Relaxed structures: Cu

In pure Cu, every Cu atom was replaced by Al, Ni, Ag or Au. Each began in the structure of Cu, and the atoms and the lattice relaxed within its symmetry.

Cu (Fm-3m), relaxed in PBEsol (Quantum ESPRESSO):
{"group": "Fm-3m", "cell": {"a": 3.555}, "sites": [["Cu", "4a", 0, 0, 0]]}
